Relaxed structures: HfZrC2

In HfZrC2, every Zr atom was replaced by Ti or Nb. Each began in the structure of HfZrC2, and the atoms and the lattice relaxed within its symmetry.

HfZrC2 (I41/amd), relaxed in PBEsol (our DFT code):
{"group": "I4_1/amd", "origin": 2, "cell": {"a": 4.638, "c": 9.276}, "sites": [["C", "8e", 0, 0.25, 0.1236], ["Hf", "4a", 0, 0.25, 0.875], ["Zr", "4b", 0, 0.25, 0.375]]}

HfZrC2 (I41/amd), relaxed in LDA (GPAW):
{"group": "I4_1/amd", "origin": 2, "cell": {"a": 4.605, "c": 9.212}, "sites": [["C", "8e", 0, 0.25, 0.1239], ["Hf", "4a", 0, 0.25, 0.875], ["Zr", "4b", 0, 0.25, 0.375]]}

HfZrC2 (I41/amd), relaxed in r2SCAN (our DFT code):
{"group": "I4_1/amd", "origin": 2, "cell": {"a": 4.676, "c": 9.353}, "sites": [["C", "8e", 0, 0.25, 0.1234], ["Hf", "4a", 0, 0.25, 0.875], ["Zr", "4b", 0, 0.25, 0.375]]}

HfZrC2 (I41/amd), relaxed in AM05 (SIESTA):
{"group": "I4_1/amd", "origin": 2, "cell": {"a": 4.639, "c": 9.278}, "sites": [["C", "8e", 0, 0.25, 0.1236], ["Hf", "4a", 0, 0.25, 0.875], ["Zr", "4b", 0, 0.25, 0.375]]}

HfNbC2 (I41/amd), relaxed in LDA (GPAW):
{"group": "I4_1/amd", "origin": 2, "cell": {"a": 4.491, "c": 8.995}, "sites": [["C", "8e", 0, 0.25, 0.1264], ["Hf", "4a", 0, 0.25, 0.875], ["Nb", "4b", 0, 0.25, 0.375]]}

HfNbC2 (I41/amd), relaxed in r2SCAN (our DFT code):
{"group": "I4_1/amd", "origin": 2, "cell": {"a": 4.551, "c": 9.126}, "sites": [["C", "8e", 0, 0.25, 0.1257], ["Hf", "4a", 0, 0.25, 0.875], ["Nb", "4b", 0, 0.25, 0.375]]}

HfNbC2 (I41/amd), relaxed in AM05 (SIESTA):
{"group": "I4_1/amd", "origin": 2, "cell": {"a": 4.521, "c": 9.061}, "sites": [["C", "8e", 0, 0.25, 0.1258], ["Hf", "4a", 0, 0.25, 0.875], ["Nb", "4b", 0, 0.25, 0.375]]}

HfNbC2 (I41/amd), held on the lattice of HfZrC2, relaxed in PBEsol (our DFT code):
{"group": "I4_1/amd", "origin": 2, "cell": {"a": 4.638, "c": 9.276}, "sites": [["C", "8e", 0, 0.25, 0.126], ["Hf", "4a", 0, 0.25, 0.875], ["Nb", "4b", 0, 0.25, 0.375]]}

HfNbC2 (I41/amd), held on the lattice of HfZrC2, relaxed in r2SCAN (our DFT code):
{"group": "I4_1/amd", "origin": 2, "cell": {"a": 4.676, "c": 9.353}, "sites": [["C", "8e", 0, 0.25, 0.1257], ["Hf", "4a", 0, 0.25, 0.875], ["Nb", "4b", 0, 0.25, 0.375]]}
